Relaxed structures: RuCoAl2

One point defect at a time was put into RuCoAl2: Ru-on-Co antisite (next to 8 Al, 4 Co and 2 Ru); C interstitial. The perfect cell has 24 atoms. Its lattice was held, and the atoms relaxed.

RuCoAl2 (Pmm2), relaxed in r2SCAN:
{"group": "Pmm2", "cell": {"a": 2.922, "b": 5.822, "c": 8.708}, "sites": [["Al", "2g", 0, 0.2455, 0.6643], ["Al", "2g", 0, 0.2464, 0.9952], ["Al", "2g", 0, 0.2506, 0.3406], ["Co", "1c", 0.5, 0, 0.5042], ["Co", "1c", 0.5, 0, 0.8266], ["Co", "1d", 0.5, 0.5, 0.5022], ["Ru", "1c", 0.5, 0, 0.1692], ["Ru", "1d", 0.5, 0.5, 0.1708], ["Ru", "1d", 0.5, 0.5, 0.8266]]}

RuCoAl2 (Pmm2), relaxed in PBEsol:
{"group": "Pmm2", "cell": {"a": 2.917, "b": 5.815, "c": 8.695}, "sites": [["Al", "2g", 0, 0.2447, 0.6639], ["Al", "2g", 0, 0.2456, 0.995], ["Al", "2g", 0, 0.2508, 0.3412], ["Co", "1c", 0.5, 0, 0.5039], ["Co", "1c", 0.5, 0, 0.8267], ["Co", "1d", 0.5, 0.5, 0.5025], ["Ru", "1c", 0.5, 0, 0.1697], ["Ru", "1d", 0.5, 0.5, 0.1702], ["Ru", "1d", 0.5, 0.5, 0.8267]]}

A neutral Ru-on-Co antisite (next to 8 Al, 4 Co and 2 Ru) in RuCoAl2 (Pmm2), 24-atom cell, relaxed in r2SCAN:
{"group": "Fmm2", "cell": {"a": 5.844, "b": 11.645, "c": 17.416}, "sites": [["Al", "16e", 0.2472, 0.1259, 0.1697], ["Al", "16e", 0.2476, 0.1286, 0.3327], ["Al", "16e", 0.25, 0.1271, 0.9977], ["Co", "4a", 0, 0, 0.2513], ["Co", "8c", 0, 0.2493, 0.2521], ["Co", "8c", 0, 0.25, 0.414], ["Ru", "4a", 0, 0, 0.0848], ["Ru", "4a", 0, 0, 0.4138], ["Ru", "4a", 0, 0, 0.5835], ["Ru", "4a", 0, 0, 0.7512], ["Ru", "4a", 0, 0, 0.9152], ["Ru", "8c", 0, 0.2498, 0.584]]}

A neutral Ru-on-Co antisite (next to 8 Al, 4 Co and 2 Ru) in RuCoAl2 (Pmm2), 24-atom cell, relaxed in PBEsol:
{"group": "Fmm2", "cell": {"a": 5.833, "b": 11.63, "c": 17.391}, "sites": [["Al", "16e", 0.2469, 0.1259, 0.3302], ["Al", "16e", 0.2473, 0.129, 0.1674], ["Al", "16e", 0.2499, 0.1273, 0.5024], ["Co", "4a", 0, 0, 0.2486], ["Co", "8c", 0, 0.2498, 0.2481], ["Co", "8c", 0, 0.25, 0.5859], ["Ru", "4a", 0, 0, 0.0861], ["Ru", "4a", 0, 0, 0.4156], ["Ru", "4a", 0, 0, 0.585], ["Ru", "4a", 0, 0, 0.7487], ["Ru", "4a", 0, 0, 0.9165], ["Ru", "8c", 0, 0.2498, 0.9159]]}

A neutral C interstitial in RuCoAl2 (Pmm2), 24-atom cell, relaxed in r2SCAN:
25
Lattice="5.8439 0 0 2.9219 -5.8224 0 -2.9219 0 -8.7082" pbc="T T T"
Ru 1.488 -5.802 -7.294
Ru 4.356 -5.802 -7.294
C 2.922 -4.341 -7.309
Ru 1.491 -2.936 -7.277
Ru 4.353 -2.936 -7.277
Al 5.844 -4.359 -5.781
Al 0 -1.469 -5.783
Al 2.922 -1.444 -5.782
Al 2.922 -4.36 -5.426
Co 1.439 -2.88 -4.376
Co 4.405 -2.88 -4.376
Co 1.477 -0.021 -4.354
Co 4.367 -0.021 -4.354
Al 5.844 -4.379 -3.04
Al 0 -1.433 -2.99
Al 2.922 -1.428 -2.989
Al 2.922 -4.4 -2.902
Ru 1.472 -2.884 -1.589
Ru 4.372 -2.884 -1.589
Co 1.437 -0.033 -1.597
Co 4.407 -0.033 -1.597
Al 5.844 -4.447 -0.485
Al 2.922 -4.384 -0.131
Al 2.922 -1.455 -0.118
Al 5.844 -1.429 -0.122

A neutral C interstitial in RuCoAl2 (Pmm2), 24-atom cell, relaxed in PBEsol:
25
Lattice="5.8333 0 0 2.9167 -5.815 0 -2.9167 0 -8.6954" pbc="T T T"
Ru 1.487 -5.793 -7.281
Ru 4.346 -5.793 -7.281
C 2.917 -4.339 -7.297
Ru 1.489 -2.933 -7.27
Ru 4.345 -2.933 -7.27
Al 5.833 -4.352 -5.768
Al 0 -1.465 -5.771
Al 2.917 -1.448 -5.769
Al 2.917 -4.349 -5.41
Co 1.432 -2.873 -4.366
Co 4.401 -2.873 -4.366
Co 1.477 -0.023 -4.351
Co 4.356 -0.023 -4.351
Al 5.833 -4.378 -3.039
Al 0 -1.426 -2.989
Al 2.917 -1.421 -2.987
Al 2.917 -4.4 -2.897
Ru 1.471 -2.878 -1.588
Ru 4.363 -2.878 -1.588
Co 1.43 -0.037 -1.594
Co 4.403 -0.037 -1.594
Al 5.833 -4.445 -0.49
Al 2.917 -4.381 -0.133
Al 2.917 -1.448 -0.12
Al 5.833 -1.429 -0.12
